Relaxed structures: AuAl2

The amount of Sn in AuAl2 was varied, by putting it in place of one Au atom in cells of 60, 39 and 24 atoms. In each cell the atoms and the lattice relaxed.

AuAl2 (Fm-3m), relaxed in rev-vdW-DF2 (VASP):
{"group": "Fm-3m", "cell": {"a": 6.034}, "sites": [["Al", "8c", 0.25, 0.25, 0.25], ["Au", "4a", 0, 0, 0]]}

AuAl2 (Fm-3m), relaxed in r2SCAN+D3(BJ)-ATM (our DFT code):
{"group": "Fm-3m", "cell": {"a": 5.991}, "sites": [["Al", "8c", 0.25, 0.25, 0.25], ["Au", "4a", 0, 0, 0]]}

Sn substituting for Au in AuAl2 (Fm-3m), 5% Sn, relaxed in r2SCAN (our DFT code):
{"group": "I4/m", "cell": {"a": 13.494, "c": 12.027}, "sites": [["Al", "16i", 0.0494, 0.3499, 0.375], ["Al", "16i", 0.0498, 0.8504, 0.3762], ["Al", "16i", 0.051, 0.3515, 0.125], ["Al", "16i", 0.0536, 0.8396, 0.1331], ["Al", "16i", 0.2488, 0.7505, 0.375], ["Au", "2b", 0, 0, 0.5], ["Au", "4d", 0, 0.5, 0.25], ["Au", "8h", 0.1002, 0.6985, 0], ["Au", "8h", 0.1002, 0.7004, 0.5], ["Au", "16i", 0.1, 0.2006, 0.2504], ["Sn", "2a", 0, 0, 0]]}

Sn substituting for Au in AuAl2 (Fm-3m), 5% Sn, relaxed in PBEsol (our DFT code):
{"group": "I4/m", "cell": {"a": 13.482, "c": 12.002}, "sites": [["Al", "16i", 0.0495, 0.8503, 0.3762], ["Al", "16i", 0.0498, 0.35, 0.3747], ["Al", "16i", 0.0509, 0.3514, 0.1251], ["Al", "16i", 0.0533, 0.8398, 0.133], ["Al", "16i", 0.2485, 0.7503, 0.3754], ["Au", "2b", 0, 0, 0.5], ["Au", "4d", 0, 0.5, 0.25], ["Au", "8h", 0.0996, 0.7, 0.5], ["Au", "8h", 0.1002, 0.6986, 0], ["Au", "16i", 0.1005, 0.2004, 0.2505], ["Sn", "2a", 0, 0, 0]]}

Sn substituting for Au in AuAl2 (Fm-3m), 5% Sn, relaxed in r2SCAN+D3(BJ)-ATM (our DFT code):
{"group": "I4/m", "cell": {"a": 13.454, "c": 11.995}, "sites": [["Al", "16i", 0.0497, 0.8503, 0.3762], ["Al", "16i", 0.0498, 0.3501, 0.3751], ["Al", "16i", 0.0511, 0.3514, 0.1251], ["Al", "16i", 0.0534, 0.8399, 0.1333], ["Al", "16i", 0.2487, 0.7503, 0.3754], ["Au", "2b", 0, 0, 0.5], ["Au", "4d", 0, 0.5, 0.25], ["Au", "8h", 0.0998, 0.7002, 0.5], ["Au", "8h", 0.0999, 0.699, 0], ["Au", "16i", 0.1003, 0.2006, 0.2506], ["Sn", "2a", 0, 0, 0]]}

Sn substituting for Au in AuAl2 (Fm-3m), 5% Sn, relaxed in HSE06 (our DFT code):
{"group": "I4/m", "cell": {"a": 13.51, "c": 12.043}, "sites": [["Al", "16i", 0.0496, 0.8503, 0.3762], ["Al", "16i", 0.0499, 0.35, 0.3749], ["Al", "16i", 0.0511, 0.3515, 0.1252], ["Al", "16i", 0.0534, 0.8396, 0.1333], ["Al", "16i", 0.2486, 0.7503, 0.3754], ["Au", "2b", 0, 0, 0.5], ["Au", "4d", 0, 0.5, 0.25], ["Au", "8h", 0.0997, 0.7001, 0.5], ["Au", "8h", 0.1, 0.6989, 0], ["Au", "16i", 0.1003, 0.2005, 0.2505], ["Sn", "2a", 0, 0, 0]]}

Sn substituting for Au in AuAl2 (Fm-3m), 7.69% Sn, relaxed in r2SCAN (our DFT code):
{"group": "R-3", "cell": {"a": 15.368, "c": 10.497}, "sites": [["Al", "6c", 0, 0, 0.2665], ["Al", "18f", 0.0253, 0.5903, 0.917], ["Al", "18f", 0.0255, 0.5893, 0.418], ["Al", "18f", 0.0515, 0.1804, 0.5818], ["Al", "18f", 0.0548, 0.1913, 0.0897], ["Au", "18f", 0.025, 0.5896, 0.667], ["Au", "18f", 0.0513, 0.1799, 0.3341], ["Sn", "3a", 0, 0, 0]]}

Sn substituting for Au in AuAl2 (Fm-3m), 7.69% Sn, relaxed in PBEsol (our DFT code):
{"group": "R-3", "cell": {"a": 15.362, "c": 10.484}, "sites": [["Al", "6c", 0, 0, 0.2662], ["Al", "18f", 0.0253, 0.5903, 0.9172], ["Al", "18f", 0.0254, 0.5896, 0.4177], ["Al", "18f", 0.0516, 0.1803, 0.5819], ["Al", "18f", 0.0546, 0.1911, 0.0895], ["Au", "18f", 0.0249, 0.5892, 0.6669], ["Au", "18f", 0.0514, 0.1799, 0.334], ["Sn", "3a", 0, 0, 0]]}

Sn substituting for Au in AuAl2 (Fm-3m), 7.69% Sn, relaxed in r2SCAN+D3(BJ)-ATM (our DFT code):
{"group": "R-3", "cell": {"a": 15.322, "c": 10.466}, "sites": [["Al", "6c", 0, 0, 0.2663], ["Al", "18f", 0.0253, 0.5903, 0.917], ["Al", "18f", 0.0255, 0.5893, 0.418], ["Al", "18f", 0.0515, 0.1805, 0.5818], ["Al", "18f", 0.0547, 0.1912, 0.0897], ["Au", "18f", 0.0251, 0.5896, 0.667], ["Au", "18f", 0.0513, 0.1799, 0.334], ["Sn", "3a", 0, 0, 0]]}

Sn substituting for Au in AuAl2 (Fm-3m), 7.69% Sn, relaxed in HSE06 (our DFT code):
{"group": "R-3", "cell": {"a": 15.383, "c": 10.514}, "sites": [["Al", "6c", 0, 0, 0.2665], ["Al", "18f", 0.0253, 0.5903, 0.917], ["Al", "18f", 0.0254, 0.5892, 0.4181], ["Al", "18f", 0.0515, 0.1805, 0.5816], ["Al", "18f", 0.0548, 0.1913, 0.0899], ["Au", "18f", 0.0251, 0.5895, 0.667], ["Au", "18f", 0.0513, 0.1798, 0.334], ["Sn", "3a", 0, 0, 0]]}

Sn substituting for Au in AuAl2 (Fm-3m), 12.5% Sn, relaxed in r2SCAN (our DFT code):
{"group": "Fm-3m", "cell": {"a": 12.118}, "sites": [["Al", "32f", 0.1236, 0.1236, 0.3764], ["Al", "32f", 0.1339, 0.1339, 0.1339], ["Au", "4b", 0, 0, 0.5], ["Au", "24d", 0, 0.25, 0.25], ["Sn", "4a", 0, 0, 0]]}

Sn substituting for Au in AuAl2 (Fm-3m), 12.5% Sn, relaxed in PBEsol (our DFT code):
{"group": "Fm-3m", "cell": {"a": 12.104}, "sites": [["Al", "32f", 0.1236, 0.1236, 0.3764], ["Al", "32f", 0.1337, 0.1337, 0.1337], ["Au", "4b", 0, 0, 0.5], ["Au", "24d", 0, 0.25, 0.25], ["Sn", "4a", 0, 0, 0]]}

Sn substituting for Au in AuAl2 (Fm-3m), 12.5% Sn, relaxed in rev-vdW-DF2 (VASP):
{"group": "Fm-3m", "cell": {"a": 12.172}, "sites": [["Al", "32f", 0.1236, 0.1236, 0.3764], ["Al", "32f", 0.134, 0.134, 0.134], ["Au", "4b", 0, 0, 0.5], ["Au", "24d", 0, 0.25, 0.25], ["Sn", "4a", 0, 0, 0]]}

Sn substituting for Au in AuAl2 (Fm-3m), 12.5% Sn, relaxed in r2SCAN+D3(BJ)-ATM (our DFT code):
{"group": "Fm-3m", "cell": {"a": 12.077}, "sites": [["Al", "32f", 0.1237, 0.1237, 0.3763], ["Al", "32f", 0.1337, 0.1337, 0.1337], ["Au", "4b", 0, 0, 0.5], ["Au", "24d", 0, 0.25, 0.25], ["Sn", "4a", 0, 0, 0]]}

Sn substituting for Au in AuAl2 (Fm-3m), 12.5% Sn, relaxed in HSE06 (our DFT code):
{"group": "Fm-3m", "cell": {"a": 12.126}, "sites": [["Al", "32f", 0.1236, 0.1236, 0.3764], ["Al", "32f", 0.134, 0.134, 0.134], ["Au", "4b", 0, 0, 0.5], ["Au", "24d", 0, 0.25, 0.25], ["Sn", "4a", 0, 0, 0]]}
